Relaxed structures: HgPBr

Biaxial strain was applied to HgPBr in the (001) plane. Positive strain is tensile. Indices refer to the conventional cell of the ordered crystal (Cm). On the hexagonal axes of the simpler crystal in which P and Br aren't told apart, (001) is of the type {0001}. The atoms and the rest of the lattice relaxed, so that the only stress is the imposed one.

HgPBr (Cm), -1.5% biaxial strain in the (001) plane, relaxed in PBE+D3(BJ) (VASP):
{"group": "Cm", "cell": {"a": 7.511, "b": 4.316, "c": 5.743, "beta": 116.16}, "sites": [["Br", "2a", 0.0513, 0.5, 0.3173], ["Hg", "2a", 0.049, 0, 0.8137], ["P", "2a", 0.3997, 0, 0.869]]}

HgPBr (Cm), -0.75% biaxial strain in the (001) plane, relaxed in PBE+D3(BJ) (VASP):
{"group": "Cm", "cell": {"a": 7.568, "b": 4.349, "c": 5.741, "beta": 116.46}, "sites": [["Br", "2a", 0.0518, 0.5, 0.3174], ["Hg", "2a", 0.049, 0, 0.8146], ["P", "2a", 0.3992, 0, 0.8681]]}

HgPBr (Cm), +0.75% biaxial strain in the (001) plane, relaxed in PBE+D3(BJ) (VASP):
{"group": "Cm", "cell": {"a": 7.682, "b": 4.415, "c": 5.731, "beta": 116.89}, "sites": [["Br", "2a", 0.0518, 0.5, 0.3177], ["Hg", "2a", 0.0496, 0, 0.8158], ["P", "2a", 0.3987, 0, 0.8665]]}

HgPBr (Cm), +1.5% biaxial strain in the (001) plane, relaxed in PBE+D3(BJ) (VASP):
{"group": "Cm", "cell": {"a": 7.739, "b": 4.447, "c": 5.725, "beta": 117.1}, "sites": [["Br", "2a", 0.0516, 0.5, 0.318], ["Hg", "2a", 0.0498, 0, 0.8163], ["P", "2a", 0.3986, 0, 0.8658]]}

HgPBr (Cm), +1.5% biaxial strain in the (001) plane, other dimensions held, relaxed in PBE+D3(BJ) (VASP):
{"group": "Cm", "cell": {"a": 7.739, "b": 4.447, "c": 5.755, "beta": 117.05}, "sites": [["Br", "2a", 0.0513, 0.5, 0.3164], ["Hg", "2a", 0.0499, 0, 0.817], ["P", "2a", 0.3988, 0, 0.8666]]}
